Computed properties of CrPt9Cu2 (P4/mmm)

The starting structure is a calculated one from the Alexandria database (agm005838472).

Structure relaxed by PBEsol in the program VASP. Also run on that structure: the hybrid HSE06 (our DFT code) and MS1 (VASP). Relaxed separately: the machine-learned potential MACE-MPA-0.

Computing times, on virtual CPUs of a shared AMD EPYC server
Method | k-points | One run
PBEsol (VASP) | 9×9×3 | not given
MS1 (VASP) | 9×9×3 | not given
r2SCAN (our DFT code) | 9×9×3 | 1.7 min on 1 CPU
HSE06 (our DFT code) | 9×9×3 | 75 s on 16 CPUs
HISS (our DFT code) | 9×9×3 | 71 s on 16 CPUs
MACE-MPA-0 | n/a | under 1 s on 1 CPU
PBEsol+DMFT (w2dynamics) | 10×10×4 | not given
One run is the wall time to compute the 12-atom cell from scratch, at fixed geometry with those k-points, plus any analysis of its bands, orbitals and charges, which differs between methods. DMFT's k-points and times are for primitive cells, which can have fewer atoms, and one run covers its bands and all the iterations of its loop.

HSE06 tends to make a metal's bands too wide and its moments too large, so a GGA is often nearer to measurement. MS1 is a meta-GGA “made simple”, with one fitted parameter. The density of states is a broadened average over interpolated bands, and can be 20% or more from the value at the Fermi level itself. Bulk CrPt9Cu2 was computed with parallel spins. At its relaxed geometry under PBEsol, the lower of two antiparallel starts ends within 15 meV per magnetic atom, so the true order is left open.

The crystal is tetragonal (P4/mmm). Its primitive cell in POSCAR format:
CrPt9Cu2
1.0
3.8461 0 0
0 3.8461 0
0 0 11.536
Cr Cu Pt
1 2 9
Direct
0 0 0
0 0 0.3345
0 0 0.6655
0.5 0.5 0
0 0.5 0.5
0.5 0 0.5
0.5 0.5 0.3334
0.5 0.5 0.6666
0 0.5 0.1652
0 0.5 0.8348
0.5 0 0.1652
0.5 0 0.8348

Property | Method and value
Formation energy (eV/atom) | PBEsol gives −0.153, MACE-MPA-0 gives −0.162
Spin moment per atom (μB) | PBEsol gives 0.22, HSE06 gives 0.37, MS1 gives 0.24
Volume per atom (Å³) | PBEsol gives 14.22, MACE-MPA-0 gives 14.81
Bulk modulus (GPa) | MACE-MPA-0 gives 224
Density of states within 0.4 eV of E_F (states/eV per atom) | PBEsol gives 1.02, HSE06 gives 0.60, MS1 gives 0.88

It has no band gap in PBEsol, and the states at the Fermi level are mainly Pt d. It has none in HSE06 or HISS either. Dynamical mean-field theory (PBEsol+DMFT in w2dynamics; U = 4.5 eV and J = 0.7 eV on Cr d) describes the paramagnet at 600 K. Such results depend on U and J. The paramagnet is a metal whose carriers scatter off the localised d electrons of Cr, so no mass enhancement is given. It has unscreened d moments of up to 3.3 μB.

At 0 K, r2SCAN in our DFT code finds no imaginary vibration at the zone centre.